Relaxed structures: NbMo2CN2

One point defect at a time was put into NbMo2CN2: Mo vacancy (next to 6 N); N interstitial; H interstitial. The perfect cell has 24 atoms. Its lattice was held, and the atoms relaxed.

A neutral Mo vacancy (next to 6 N) in NbMo2CN2 (P3m1), 24-atom cell, relaxed in PBE:
{"group": "P3m1", "cell": {"a": 5.846, "c": 8.549}, "sites": [["C", "1b", "1/3", "2/3", 0.3449], ["C", "3d", 0.3312, 0.1656, 0.3434], ["Mo", "1a", 0, 0, 0.5109], ["Mo", "3d", 0.5013, 0.0026, 0.8316], ["Mo", "3d", 0.5025, 0.005, 0.5016], ["N", "1b", "1/3", "2/3", 0.675], ["N", "1b", "1/3", "2/3", 0.9855], ["N", "3d", 0.3416, 0.1708, 0.6626], ["N", "3d", 0.3452, 0.1726, 0.9955], ["Nb", "1a", 0, 0, 0.1513], ["Nb", "3d", 0.5018, 0.0037, 0.1657]]}

A neutral N interstitial in NbMo2CN2 (P3m1), 24-atom cell, relaxed in PBE:
{"group": "P3m1", "cell": {"a": 5.846, "c": 8.549}, "sites": [["C", "1a", 0, 0, 0.3997], ["C", "3d", 0.0042, 0.5021, 0.3361], ["Mo", "1c", "2/3", "1/3", 0.4945], ["Mo", "1c", "2/3", "1/3", 0.8261], ["Mo", "3d", 0.167, 0.3339, 0.8244], ["Mo", "3d", 0.1736, 0.3473, 0.5068], ["N", "1a", 0, 0, 0.2503], ["N", "1a", 0, 0, 0.6738], ["N", "1a", 0, 0, 0.9743], ["N", "3d", 0.5014, 0.0027, 0.9817], ["N", "3d", 0.5024, 0.0048, 0.6648], ["Nb", "1c", "2/3", "1/3", 0.1611], ["Nb", "3d", 0.1718, 0.3436, 0.1487]]}

A neutral H interstitial in NbMo2CN2 (P3m1), 24-atom cell, relaxed in PBE:
{"group": "P3m1", "cell": {"a": 5.846, "c": 8.549}, "sites": [["C", "1c", "2/3", "1/3", 0.3358], ["C", "3d", 0.169, 0.3379, 0.3386], ["H", "1a", 0, 0, 0.2068], ["Mo", "1b", "1/3", "2/3", 0.4968], ["Mo", "1b", "1/3", "2/3", 0.8258], ["Mo", "3d", 0.333, 0.1665, 0.8257], ["Mo", "3d", 0.3331, 0.1665, 0.4956], ["N", "1c", "2/3", "1/3", 0.6635], ["N", "1c", "2/3", "1/3", 0.987], ["N", "3d", 0.1663, 0.3327, 0.6623], ["N", "3d", 0.1679, 0.3358, 0.9841], ["Nb", "1b", "1/3", "2/3", 0.1619], ["Nb", "3d", 0.3411, 0.1706, 0.1606]]}
